Crystal record: SnGe4S2Te3 (Cm)

The starting structure is that of GeTe (R3m), with 1/5 of the Ge replaced by Sn and 2/5 of the Te replaced by S in one ordered arrangement.

We optimised the atoms and lattice with plane-wave PBEsol in our DFT code, keeping the symmetry. We then ran the hybrid HSE06 (VASP) on the result. For comparison we relaxed it with the machine-learned potential SevenNet-0.

Computing times, on virtual CPUs of a shared AMD EPYC server
Method | k-points | One run
PBEsol (our DFT code) | 7×7×2 | 73 s on 1 CPU
r2SCAN (our DFT code) | 7×7×2 | 61 s on 1 CPU
r2SCAN-L (VASP) | 7×7×2 | not given
N12-SX (VASP) | 4×4×1 | not given
HSE06 (VASP) | 4×4×1 | not given
SevenNet-0 | n/a | under 1 s on 1 CPU
One run is the wall time to compute the 10-atom cell from scratch, at fixed geometry with those k-points, plus any analysis of its bands, orbitals and charges, which differs between methods.

Spin-orbit coupling is left out of the properties listed below, though the crystal holds Te. The formation energy's elemental references include the S8 molecule.

The crystal is monoclinic (Cm). Its primitive cell in POSCAR format:
SnGe4S2Te3
1.0
3.633 -2.0366 -0.066
3.633 2.0366 -0.066
-1.966 0 16.4948
S Ge Sn Te
2 4 1 3
Direct
0.337 0.337 0.8965
0.947 0.947 0.7242
0.9839 0.9839 0.9798
0.5858 0.5858 0.8108
0.8037 0.8037 0.4016
0.3946 0.3946 0.1911
0.2168 0.2168 0.6274
0.5317 0.5317 0.5062
0.1262 0.1262 0.2968
0.7202 0.7202 0.0865

Property | Method and value
Band gap (eV) | PBEsol gives 0.30, HSE06 gives 0.51
Formation energy (eV/atom) | PBEsol gives −0.187, SevenNet-0 gives −0.189
Volume per atom (Å³) | PBEsol gives 24.36, SevenNet-0 gives 27.34
Bulk modulus (GPa) | SevenNet-0 gives 29

In PBEsol the gap is indirect; the valence edge is mainly Te p and Ge s.

The polar vibrations of monochalcogenides of Ge, Sn or Pb are sensitive to the pseudopotential, the basis and, with a narrow gap or none, the k-mesh. Under one functional, two programs can differ on them by tens of cm⁻¹, and even on whether the cell is stable, so a difference between methods needn't come from the functional. At 0 K, PBEsol finds no imaginary vibration at the zone centre, though r2SCAN in our DFT code finds almost no stiffness against one strain.